Relaxed structures: Al2B2PAs3

In Al2B2PAs3, a fraction x of the As atoms was replaced by Sb. Every composition used one cell of 16 atoms with 6 of these sites, and the atoms and the lattice relaxed.

Al2B2PAs3 (P1), relaxed in r2SCAN (VASP):
16
Lattice="5.7921 3.3332 -1.8151 -6.215 3.0825 -1.8148 -0.0002 0.0003 7.2603" pbc="T T T"
P -0.538 5.536 -1.815
As 0.053 1.921 0
Al -2.316 2.115 0
B 3.607 2.296 0
As 2.726 4.181 0
As -3.296 4.344 0
Al 0.342 4.337 0.001
B 0.733 0.996 1.815
P -0.539 5.536 1.816
As 0.053 1.921 3.63
Al -2.316 2.116 3.63
B 3.606 2.296 3.63
As 2.726 4.181 3.63
As -3.296 4.344 3.63
Al 0.341 4.337 3.631
B 0.733 0.996 5.445

Al2B2PAs3 (started in P1), relaxed in PBEsol (VASP) (doubtful: it relaxed to a cell whose proportions differ from the given one's by over 8%):
{"group": "Cm", "cell": {"a": 13.27, "b": 3.617, "c": 6.43, "beta": 115.84}, "sites": [["Al", "2a", 0.1803, 0, 0.5199], ["Al", "2a", 0.4494, 0.5, 0.6222], ["As", "2a", 0.25, 0, 0.9392], ["As", "2a", 0.2508, 0.5, 0.3921], ["As", "2a", 0.4839, 0.5, 0.2785], ["B", "2a", 0.1876, 0.5, 0.0343], ["B", "2a", 0.4327, 0, 0.0837], ["P", "2a", 0.0153, 0.5, 0.8801]]}

Al2B2PSbAs2 (P1), relaxed in PBEsol (VASP) (doubtful: it relaxed to a cell whose proportions differ from the given one's by over 8%):
16
Lattice="5.816 3.324 -1.8405 -6.3403 3.2343 -1.8623 0.0132 0.0068 7.4159" pbc="T T T"
P -0.641 5.672 -1.849
Sb 0.051 1.903 -0.022
B 3.628 2.314 0.023
As -3.392 4.52 0.03
Al 0.276 4.491 -0.022
As 2.683 4.198 0.088
Al -2.46 2.292 0.17
P -0.63 5.635 1.82
B 0.793 0.961 1.925
Al -2.281 2.295 3.614
As 0.076 1.865 3.697
B 3.664 2.285 3.693
Sb 2.671 4.308 3.731
Al 0.117 4.398 3.7
As -3.353 4.511 3.657
B 0.787 0.917 5.459

Al2B2PSb2As (Cm), relaxed in r2SCAN (VASP):
{"group": "Cm", "cell": {"a": 13.663, "b": 3.826, "c": 6.744, "beta": 114.85}, "sites": [["Al", "2a", 0.1817, 0, 0.544], ["Al", "2a", 0.4585, 0.5, 0.6406], ["As", "2a", 0.2475, 0, 0.938], ["B", "2a", 0.1833, 0.5, 0.0253], ["B", "2a", 0.4276, 0, 0.0618], ["P", "2a", 0.0148, 0.5, 0.8719], ["Sb", "2a", 0.253, 0.5, 0.4006], ["Sb", "2a", 0.4835, 0.5, 0.2677]]}

Al2B2PSb2As (started in Cm), relaxed in PBEsol (VASP) (doubtful: it relaxed to a cell whose proportions differ from the given one's by over 8%):
16
Lattice="5.7439 3.2159 -1.9232 -6.4469 3.4635 -1.9224 -0.0006 -0.0002 7.6911" pbc="T T T"
P -0.788 5.722 -1.923
Sb 0.01 1.8 -0.001
B 3.618 2.222 0
Al -2.465 2.535 0
Sb 2.565 4.26 0
Al -0.039 4.52 0
As -3.493 4.732 0
B 0.826 0.863 1.922
P -0.788 5.722 1.923
Sb 0.01 1.8 3.845
B 3.618 2.222 3.846
Al -2.465 2.535 3.846
Sb 2.565 4.26 3.845
Al -0.039 4.52 3.846
As -3.494 4.732 3.846
B 0.826 0.863 5.768

Al4B4P2Sb5As (P1), relaxed in PBEsol (VASP) (doubtful: it relaxed to a cell whose proportions differ from the given one's by over 8%):
16
Lattice="5.9421 3.356 -1.9456 -6.5371 3.4065 -1.9007 -0.0277 -0.0066 7.6849" pbc="T T T"
P -0.668 5.828 -1.876
Sb 2.623 4.287 -0.108
Sb -0.011 1.851 0.044
Al -2.504 2.49 -0.001
Al 0.039 4.572 0.037
As -3.48 4.734 0.04
B 3.79 2.318 0.083
P -0.773 5.791 1.939
B 0.869 0.91 1.954
Al -2.397 2.371 3.682
Sb 2.699 4.44 3.734
B 3.714 2.37 3.767
Sb 0.098 1.918 3.863
Al 0.08 4.625 3.87
Sb -3.52 4.674 3.862
B 0.7 0.844 5.795

Al2B2PSb3 (P1), relaxed in r2SCAN (VASP):
16
Lattice="6.1444 3.5134 -1.95 -6.6465 3.3402 -1.9504 0.0002 0 7.8008" pbc="T T T"
P -0.619 5.903 -1.95
Sb 0.062 2.001 0
Al -2.464 2.306 0
B 3.922 2.454 0
Sb 2.819 4.478 0.001
Sb -3.498 4.673 0
Al 0.209 4.713 0
B 0.759 0.928 1.95
P -0.619 5.903 1.95
Sb 0.062 2.001 3.9
Al -2.464 2.306 3.901
B 3.922 2.454 3.9
Sb 2.819 4.478 3.901
Sb -3.498 4.674 3.9
Al 0.209 4.713 3.9
B 0.759 0.928 5.85

Al2B2PSb3 (P1), relaxed in PBEsol (VASP) (doubtful: it relaxed to a cell whose proportions differ from the given one's by over 8%):
16
Lattice="6.0591 3.4453 -1.943 -6.6146 3.3814 -1.9426 -0.0003 0 7.7714" pbc="T T T"
P -0.68 5.879 -1.942
Sb 0.073 1.942 0.001
Al -2.44 2.353 -0.002
B 3.859 2.437 0
Sb 2.743 4.445 -0.002
Sb -3.501 4.709 0
Al 0.126 4.668 0.001
B 0.765 0.891 1.944
P -0.68 5.879 1.944
Sb 0.073 1.942 3.887
Al -2.44 2.353 3.884
B 3.859 2.437 3.886
Sb 2.743 4.445 3.884
Sb -3.501 4.709 3.886
Al 0.126 4.668 3.887
B 0.765 0.891 5.829
